Relaxed structures: TiMo

Films of TiMo were cut with (001) or (010) faces. Each has the bulk's composition, and bare surfaces. Indices refer to the conventional cell of the ordered crystal (Pmmn). On the cubic axes of the simpler crystal in which Ti and Mo aren't told apart, (001) is of the type {110} and (010) is of the type {100}. The in-plane lattice was held at the bulk's, and all atoms relaxed.

TiMo (Pmmn), relaxed in r2SCAN:
{"group": "Pmmn", "origin": 2, "cell": {"a": 4.481, "b": 6.335, "c": 9.019}, "sites": [["Mo", "2b", 0.25, 0.75, 0.363], ["Mo", "2b", 0.25, 0.75, 0.8796], ["Mo", "4e", 0.25, 0.5019, 0.1259], ["Ti", "2a", 0.25, 0.25, 0.3522], ["Ti", "2a", 0.25, 0.25, 0.8829], ["Ti", "4e", 0.25, 0.0039, 0.6169]]}

TiMo (Pmmn), relaxed in PBEsol:
{"group": "Pmmn", "origin": 2, "cell": {"a": 4.432, "b": 6.286, "c": 8.942}, "sites": [["Mo", "2b", 0.25, 0.75, 0.3654], ["Mo", "2b", 0.25, 0.75, 0.8797], ["Mo", "4e", 0.25, 0.5015, 0.1261], ["Ti", "2a", 0.25, 0.25, 0.3546], ["Ti", "2a", 0.25, 0.25, 0.8818], ["Ti", "4e", 0.25, 0.0048, 0.6175]]}

TiMo (Pmmn), relaxed in r2SCAN+rVV10:
{"group": "Pmmn", "origin": 2, "cell": {"a": 4.468, "b": 6.32, "c": 8.995}, "sites": [["Mo", "2b", 0.25, 0.75, 0.3634], ["Mo", "2b", 0.25, 0.75, 0.8795], ["Mo", "4e", 0.25, 0.5019, 0.126], ["Ti", "2a", 0.25, 0.25, 0.3528], ["Ti", "2a", 0.25, 0.25, 0.8827], ["Ti", "4e", 0.25, 0.0038, 0.6169]]}

The (001) surface of TiMo (Pmmn), 8.9 Å film, relaxed in r2SCAN:
16
Lattice="4.4819 0 0 0 6.3354 0 0 0 19.8403" pbc="T T F"
Ti 2.241 1.67 6.626
Ti 2.241 4.665 6.626
Ti 0 0 6.673
Mo 0 3.168 6.757
Mo 2.241 0 8.798
Mo 0 1.589 8.781
Mo 0 4.746 8.781
Ti 2.241 3.168 8.902
Ti 0 0 10.938
Mo 0 3.168 11.042
Mo 2.241 1.578 11.059
Mo 2.241 4.757 11.059
Mo 2.241 0 13.083
Ti 0 1.497 13.214
Ti 2.241 3.168 13.168
Ti 0 4.838 13.214

The (001) surface of TiMo (Pmmn), 8.9 Å film, relaxed in PBEsol:
16
Lattice="4.4319 0 0 0 6.2857 0 0 0 19.8403" pbc="T T F"
Ti 2.216 1.646 6.647
Ti 2.216 4.64 6.647
Ti 0 0 6.674
Mo 0 3.143 6.779
Mo 2.216 0 8.799
Mo 0 1.574 8.793
Mo 0 4.711 8.793
Ti 2.216 3.143 8.895
Ti 0 0 10.946
Mo 2.216 1.569 11.047
Mo 0 3.143 11.042
Mo 2.216 4.717 11.047
Mo 2.216 0 13.061
Ti 0 1.497 13.193
Ti 2.216 3.143 13.167
Ti 0 4.789 13.193

The (001) surface of TiMo (Pmmn), 8.9 Å film, relaxed in r2SCAN+rVV10:
16
Lattice="4.469 0 0 0 6.32 0 0 0 19.8403" pbc="T T F"
Ti 2.234 1.664 6.626
Ti 2.234 4.656 6.626
Ti 0 0 6.67
Mo 0 3.16 6.757
Mo 2.234 0 8.801
Mo 0 1.585 8.785
Mo 0 4.735 8.785
Ti 2.234 3.16 8.903
Ti 0 0 10.938
Mo 0 3.16 11.04
Mo 2.234 1.575 11.055
Mo 2.234 4.745 11.055
Mo 2.234 0 13.083
Ti 0 1.496 13.214
Ti 2.234 3.16 13.17
Ti 0 4.824 13.214

The (010) surface of TiMo (Pmmn), 7.9 Å film, relaxed in r2SCAN:
20
Lattice="9.0168 0 0 0 4.4819 0 0 0 19.3461" pbc="T T F"
Ti 5.682 0 6.576
Ti 3.397 2.241 6.564
Mo 1.245 0 6.777
Mo 7.748 2.241 6.795
Ti 3.3 0 8.034
Ti 7.928 0 8.069
Mo 1.125 2.241 8.097
Mo 5.634 2.241 8.067
Mo 1.155 0 9.679
Ti 5.582 0 9.695
Ti 3.435 2.241 9.651
Mo 7.862 2.241 9.667
Mo 7.892 0 11.249
Mo 3.383 0 11.279
Ti 1.089 2.241 11.277
Ti 5.716 2.241 11.312
Mo 1.269 0 12.551
Mo 7.772 2.241 12.569
Ti 5.62 0 12.782
Ti 3.335 2.241 12.771

The (010) surface of TiMo (Pmmn), 7.9 Å film, relaxed in PBEsol:
20
Lattice="8.9418 0 0 0 4.4319 0 0 0 19.3461" pbc="T T F"
Ti 5.634 0 6.597
Ti 3.356 2.216 6.585
Mo 1.215 0 6.79
Mo 7.702 2.216 6.812
Ti 3.284 0 8.041
Ti 7.86 0 8.084
Mo 1.117 2.216 8.105
Mo 5.583 2.216 8.077
Ti 3.4 2.216 9.649
Mo 1.146 0 9.679
Ti 5.542 0 9.697
Mo 7.796 2.216 9.667
Mo 7.825 0 11.241
Mo 3.358 0 11.269
Ti 1.082 2.216 11.262
Ti 5.658 2.216 11.305
Mo 1.24 0 12.534
Mo 7.727 2.216 12.556
Ti 3.307 2.216 12.749
Ti 5.586 0 12.762

The (010) surface of TiMo (Pmmn), 7.9 Å film, relaxed in r2SCAN+rVV10:
20
Lattice="8.9936 0 0 0 4.469 0 0 0 19.3461" pbc="T T F"
Ti 5.669 0 6.571
Ti 3.387 2.234 6.561
Mo 1.246 0 6.778
Mo 7.729 2.234 6.794
Ti 3.298 0 8.039
Ti 7.907 0 8.072
Mo 1.123 2.234 8.101
Mo 5.619 2.234 8.069
Mo 1.153 0 9.679
Ti 5.568 0 9.694
Ti 3.425 2.234 9.652
Mo 7.84 2.234 9.667
Mo 7.871 0 11.245
Mo 3.375 0 11.277
Ti 1.086 2.234 11.274
Ti 5.696 2.234 11.307
Mo 1.264 0 12.552
Mo 7.748 2.234 12.568
Ti 5.606 0 12.786
Ti 3.325 2.234 12.775
